Relaxed structures: Ba2MgAg3Zn4

One point defect at a time was put into Ba2MgAg3Zn4: Ag-on-Zn antisite (site 2 of 3); Ag vacancy (4-fold site); Zn interstitial. The perfect cell has 30 atoms. Its lattice was held, and the atoms relaxed.

A neutral Ag-on-Zn antisite (site 2 of 3) in Ba2MgAg3Zn4 (P-4m2), 30-atom cell, relaxed in r2SCAN (doubtful: the cells may differ in a second way, such as a distortion that only some of them made, so their differences needn't come from the stated change):
{"group": "C222", "cell": {"a": 6.412, "b": 19.235, "c": 11.576}, "sites": [["Ag", "2b", 0, 0.5, 0], ["Ag", "2d", 0, 0, 0.5], ["Ag", "4g", 0, 0.1568, 0], ["Ag", "4k", 0.25, 0.25, 0.3528], ["Ag", "8l", 0.2374, 0.4077, 0.6152], ["Ba", "4k", 0.25, 0.25, 0.7614], ["Ba", "8l", 0.2438, 0.0838, 0.2705], ["Mg", "2a", 0, 0, 0], ["Mg", "4g", 0, 0.3476, 0], ["Zn", "2c", 0, 0.5, 0.5], ["Zn", "4h", 0, 0.1784, 0.5], ["Zn", "4h", 0, 0.3171, 0.5], ["Zn", "4k", 0.25, 0.25, 0.1162], ["Zn", "8l", 0.2477, 0.423, 0.8521]]}

A neutral Ag-on-Zn antisite (site 2 of 3) in Ba2MgAg3Zn4 (P-4m2), 30-atom cell, relaxed in PBEsol:
{"group": "C222", "cell": {"a": 6.316, "b": 18.949, "c": 11.45}, "sites": [["Ag", "2b", 0, 0.5, 0], ["Ag", "2d", 0, 0, 0.5], ["Ag", "4g", 0, 0.1663, 0], ["Ag", "4k", 0.25, 0.25, 0.3737], ["Ag", "8l", 0.2385, 0.4135, 0.6275], ["Ba", "4k", 0.25, 0.25, 0.7411], ["Ba", "8l", 0.2453, 0.0827, 0.2619], ["Mg", "2a", 0, 0, 0], ["Mg", "4g", 0, 0.3334, 0], ["Zn", "2c", 0, 0.5, 0.5], ["Zn", "4h", 0, 0.1659, 0.5], ["Zn", "4h", 0, 0.3302, 0.5], ["Zn", "4k", 0.25, 0.25, 0.1395], ["Zn", "8l", 0.2477, 0.4171, 0.8608]]}

A neutral Ag vacancy (4-fold site) in Ba2MgAg3Zn4 (P-4m2), 30-atom cell, relaxed in r2SCAN:
{"group": "C222", "cell": {"a": 6.412, "b": 19.235, "c": 11.576}, "sites": [["Ag", "4g", 0, 0.3287, 0], ["Ag", "4k", 0.25, 0.25, 0.6006], ["Ag", "8l", 0.2484, 0.4222, 0.3665], ["Ba", "4k", 0.25, 0.25, 0.2786], ["Ba", "8l", 0.2441, 0.0829, 0.7503], ["Mg", "2b", 0, 0.5, 0], ["Mg", "4g", 0, 0.1798, 0], ["Zn", "2c", 0, 0.5, 0.5], ["Zn", "2d", 0, 0, 0.5], ["Zn", "4h", 0, 0.1528, 0.5], ["Zn", "4h", 0, 0.3472, 0.5], ["Zn", "4k", 0.25, 0.25, 0.8451], ["Zn", "8l", 0.2401, 0.4078, 0.1339]]}

A neutral Ag vacancy (4-fold site) in Ba2MgAg3Zn4 (P-4m2), 30-atom cell, relaxed in PBEsol:
{"group": "C222", "cell": {"a": 6.316, "b": 18.949, "c": 11.45}, "sites": [["Ag", "4g", 0, 0.3287, 0], ["Ag", "4k", 0.25, 0.25, 0.6029], ["Ag", "8l", 0.2488, 0.422, 0.3657], ["Ba", "4k", 0.25, 0.25, 0.2785], ["Ba", "8l", 0.245, 0.0829, 0.7485], ["Mg", "2b", 0, 0.5, 0], ["Mg", "4g", 0, 0.1791, 0], ["Zn", "2c", 0, 0.5, 0.5], ["Zn", "2d", 0, 0, 0.5], ["Zn", "4h", 0, 0.154, 0.5], ["Zn", "4h", 0, 0.346, 0.5], ["Zn", "4k", 0.25, 0.25, 0.8433], ["Zn", "8l", 0.2407, 0.408, 0.1356]]}

A neutral Zn interstitial in Ba2MgAg3Zn4 (P-4m2), 30-atom cell, relaxed in r2SCAN:
31
Lattice="4.5337 4.5337 0 9.0674 -4.5337 0 0 0 -11.5757" pbc="T T T"
Mg 4.769 3.413 -11.56
Mg 9.061 -0.187 -11.532
Mg 4.452 0.161 -11.548
Zn 8.871 -3.142 -11.424
Ag 6.558 -2.016 -11.449
Ag 6.984 1.994 -11.448
Zn 11.572 0.016 -10.225
Zn 2.097 0.092 -9.908
Zn 6.766 0.003 -9.782
Ba 4.433 -2.186 -8.682
Ba 9.089 -2.177 -8.348
Ba 4.55 2.158 -8.271
Ag 11.293 0.111 -7.582
Ag 6.866 -0.086 -7.036
Ag 2.154 0.085 -6.895
Zn 6.62 -2.427 -5.776
Zn 4.555 -0.391 -5.782
Zn 13.268 0.007 -5.784
Zn 9.257 0.216 -5.798
Zn 7.119 2.197 -5.783
Zn 11.326 -1.887 -5.737
Ag 4.604 2.075 -4.714
Ag 9.018 -2.159 -4.605
Ag 9.129 2.176 -4.015
Ba 2.101 -0.132 -3.236
Ba 6.841 -0.063 -3.027
Ba 11.517 0.132 -2.815
Zn 4.31 1.938 -2.095
Zn 9.388 -2.132 -1.991
Zn 9.015 2.286 -1.432
Ag 2.302 2.194 -0.081

A neutral Zn interstitial in Ba2MgAg3Zn4 (P-4m2), 30-atom cell, relaxed in PBEsol:
31
Lattice="4.4663 4.4663 0 8.9327 -4.4663 0 0 0 -11.4504" pbc="T T T"
Mg 8.946 -0.16 -11.399
Mg 4.365 0.13 -11.411
Ag 6.442 -2 -11.335
Ag 6.899 1.954 -11.318
Zn 8.761 -3.041 -11.195
Zn 11.422 0.005 -10.085
Zn 6.66 -0.012 -9.654
Zn 2.049 0.128 -9.735
Ba 4.37 -2.164 -8.564
Ba 8.937 -2.118 -8.21
Ba 4.489 2.141 -8.208
Ag 11.135 0.101 -7.482
Ag 6.745 -0.073 -6.975
Ag 2.127 0.089 -6.909
Zn 6.526 -2.382 -5.714
Zn 11.159 -1.909 -5.692
Zn 4.464 -0.364 -5.734
Zn 13.113 -0.004 -5.727
Zn 9.103 0.2 -5.736
Zn 6.982 2.186 -5.736
Ag 4.541 2.039 -4.657
Ag 8.88 -2.135 -4.525
Ag 8.982 2.146 -3.997
Ba 2.068 -0.136 -3.23
Ba 6.739 -0.071 -3.006
Ba 11.334 0.109 -2.823
Zn 4.226 1.891 -2.077
Zn 9.24 -2.145 -1.947
Zn 8.878 2.25 -1.462
Ag 2.297 2.166 -0.083
Mg 4.739 3.413 -0.032
